WCu2Ni (I4/mmm)

WCu2Ni was built from WCo2Ni (I4/mmm) by replacing Co by Cu.

Method
r2SCAN: meta-GGA DFT (our DFT code), gave the structure
HSE06: hybrid DFT (our DFT code), relaxed for itself
PBEsol: plane-wave DFT (our DFT code), relaxed for itself
SevenNet-0: machine-learned potential, relaxed for itself

Computing times, on virtual CPUs of a shared AMD EPYC server
Method | k-points | One run
r2SCAN (our DFT code) | 15×15×15 | 61 s on 1 CPU
PBEsol (our DFT code) | 15×15×15 | 43 s on 1 CPU
SCAN (VASP) | 15×15×15 | not given
HSE06 (our DFT code) | 12×12×12 | 39 s on 8 CPUs
HISS (our DFT code) | 12×12×12 | 31 s on 8 CPUs
SevenNet-0 | n/a | under 1 s on 1 CPU
One run is the wall time to compute the 4-atom cell from scratch, at fixed geometry with those k-points, plus any analysis of its bands, orbitals and charges, which differs between methods.

A machine-learned potential finds that this structure, once disturbed, distorts and gains at least 70 meV per atom. The properties listed below are for a state with no moment on Ni. HSE06 tends to make a metal's bands too wide and its moments too large, so a GGA is often nearer to measurement. The density of states is a broadened average over interpolated bands, and can be 20% or more from the value at the Fermi level itself.

Structure
data_WCu2Ni
_symmetry_space_group_name_H-M 'I4/mmm'
_symmetry_Int_Tables_number 139
_cell_length_a 3.753
_cell_length_b 3.753
_cell_length_c 6.953
_cell_angle_alpha 90
_cell_angle_beta 90
_cell_angle_gamma 90
loop_
_atom_site_label
_atom_site_fract_x
_atom_site_fract_y
_atom_site_fract_z
Cu1 0 0.5 0.25
Ni1 0 0 0.5
W1 0 0 0

Stability
At 0 K, r2SCAN finds no imaginary vibration at the zone centre. In r2SCAN it is unstable against its elements.

Properties
Property | r2SCAN | HSE06 | PBEsol | SevenNet-0
Formation energy (eV/atom) | 0.359 | 0.511 | 0.307 | 0.185
Volume per atom (Å³) | 12.24 | 12.28 | 12.13 | 12.56
Bulk modulus (GPa) | n/a | n/a | 235 | 212
Density of states at E_F (states/eV per atom) | 0.60 | 0.43 | 0.63 | n/a
Shear modulus (GPa) | n/a | n/a | 73 | 58
Debye temperature from elasticity (K) | n/a | n/a | 351 | 315
Highest phonon at Γ (cm⁻¹) | 265 | 267 | 266 | 220

It has no band gap in r2SCAN, and the states at the Fermi level are mainly W d and Ni d. It has none in HSE06 or HISS either. The force field EAM has no result, as it relaxes the crystal to another structure.